Relaxed structures: Ge2Ga2O5

In Ge2Ga2O5, every Ga atom was replaced by Al, Sc or In. Each began in the structure of Ge2Ga2O5, and the atoms and the lattice relaxed within its symmetry.

Ge2Sc2O5 (P-3m1), held on the lattice of Ge2Ga2O5, relaxed in rev-vdW-DF2 (VASP):
{"group": "P-3m1", "cell": {"a": 3.104, "c": 12.826}, "sites": [["Ge", "2d", "1/3", "2/3", 0.8853], ["O", "1a", 0, 0, 0], ["O", "2d", "1/3", "2/3", 0.2317], ["O", "2d", "1/3", "2/3", 0.5956], ["Sc", "2c", 0, 0, 0.3413]]}
